Crystal record: TaZr3CN3 (P4mm)

This crystal was built from TaNb3CN3 (P4mm; itself made from NbN by substitution) by replacing Nb by Zr.

The geometry is from r2SCAN (our DFT code, 500 eV cutoff) under symmetry constraints. Values from PBEsol (our DFT code) and the machine-learned potential PET-OMat-S follow a separate relaxation.

Computing times, on virtual CPUs of a shared AMD EPYC server
Method | k-points | One run
r2SCAN (our DFT code) | 12×12×4 | 67 s on 1 CPU
r2SCAN (VASP) | 12×12×4 | not given
PBEsol (our DFT code) | 12×12×4 | 55 s on 1 CPU
r2SCAN (our DFT code, second run) | 12×12×4 | 40 s on 1 CPU
HSE06 (our DFT code) | 10×10×3 | 62 s on 4 CPUs
PET-OMat-S | n/a | under 1 s on 1 CPU
One run is the wall time to compute the 8-atom cell from scratch, at fixed geometry with those k-points, plus any analysis of its bands, orbitals and charges, which differs between methods.

The formation energy's elemental references include diamond-cubic C. The density of states is a broadened average over interpolated bands, and can be 20% or more from the value at the Fermi level itself.

Property | Method and value
Formation energy (eV/atom) | r2SCAN gives −1.521, PBEsol gives −1.501, PET-OMat-S gives −1.414
Volume per atom (Å³) | r2SCAN gives 11.90, PBEsol gives 11.64, PET-OMat-S gives 11.98
Bulk modulus (GPa) | PBEsol gives 279, PET-OMat-S gives 249
Density of states at E_F (states/eV per atom) | r2SCAN gives 0.32, PBEsol gives 0.32
Shear modulus (GPa) | PBEsol gives 168, PET-OMat-S gives 141

It has no band gap in r2SCAN, and the states at the Fermi level are mainly Zr d and Ta d. It has none in HSE06 either.

At 0 K, PBEsol finds an imaginary vibration in a supercell of 256 atoms, which may only come from too few k-points.

data_TaZr3CN3
_symmetry_space_group_name_H-M 'P4mm'
_symmetry_Int_Tables_number 99
_cell_length_a 3.234
_cell_length_b 3.234
_cell_length_c 9.101
_cell_angle_alpha 90
_cell_angle_beta 90
_cell_angle_gamma 90
loop_
_atom_site_label
_atom_site_fract_x
_atom_site_fract_y
_atom_site_fract_z
C1 0 0 0.494
N1 0 0 0.0037
N2 0.5 0.5 0.7531
N3 0.5 0.5 0.2488
Zr1 0 0 0.7456
Zr2 0.5 0.5 0.4954
Zr3 0.5 0.5 0.0037
Ta1 0 0 0.2557